Trigonal Zn3CdCl8 from first principles

This crystal was built from CdCl2 (R-3m) by replacing 75% of the Cd by Zn in an ordered pattern.

r2SCAN+D3(BJ): meta-GGA DFT (VASP), gave the structure
HSE06@PBE: hybrid DFT (GPAW), at the r2SCAN+D3(BJ) geometry
rev-vdW-DF2: plane-wave DFT (VASP), relaxed for itself

Computing times, on virtual CPUs of a shared Intel Xeon server
Method | k-points | One run
r2SCAN+D3(BJ) (VASP) | 4×4×4 | not given
r2SCAN+D3(BJ) (GPAW) | 4×4×4 | 6.4 min on 8 CPUs
rev-vdW-DF2 (VASP) | 4×4×4 | not given
GLLB-SC (GPAW) | 4×4×4 | 3.7 min on 2 CPUs
HSE06@PBE (GPAW) | 2×2×2 | 2.2 min on 2 CPUs
One run is the wall time to compute the 12-atom cell from scratch, at fixed geometry with those k-points, plus any analysis of its bands, orbitals and charges, which differs between methods.

The crystal is trigonal (R-3m). Its primitive cell in extended XYZ format, in Å:
12
Lattice="0 4.1778 5.7963 -3.6181 -2.0889 5.7963 3.6181 -2.0889 5.7963" pbc="T T T"
Cl -0.095 2.144 7.18
Cl 0.095 0.055 12.976
Cl -1.809 -1.044 7.158
Cl 1.809 -1.154 7.18
Cl -0.095 -0.055 4.412
Cl 0.095 -2.144 10.209
Cl -1.809 1.154 10.209
Cl 1.809 1.044 10.231
Zn 0 0 0
Zn 0 -2.089 5.796
Zn -1.809 1.044 5.796
Cd 1.809 1.044 5.796

Zn has 6 Cl at 2.46 to 2.49 Å; Cd has 6 Cl at 2.60 Å.

At 0 K, rev-vdW-DF2 finds no imaginary vibration at the zone centre.

Property | Method and value
Band gap (eV) | r2SCAN+D3(BJ) gives 4.69, HSE06@PBE gives 5.35, rev-vdW-DF2 gives 3.75
Formation energy (eV/atom) | r2SCAN+D3(BJ) gives −1.356, rev-vdW-DF2 gives −1.224
Volume per atom (Å³) | r2SCAN+D3(BJ) gives 21.90, rev-vdW-DF2 gives 22.14
Harmonic-mean electron mass (m_e) | r2SCAN+D3(BJ) gives 0.378, rev-vdW-DF2 gives 0.352

In r2SCAN+D3(BJ) the gap is direct; the valence edge is mainly Cl p; the conduction edge is mainly Zn s and Cl s.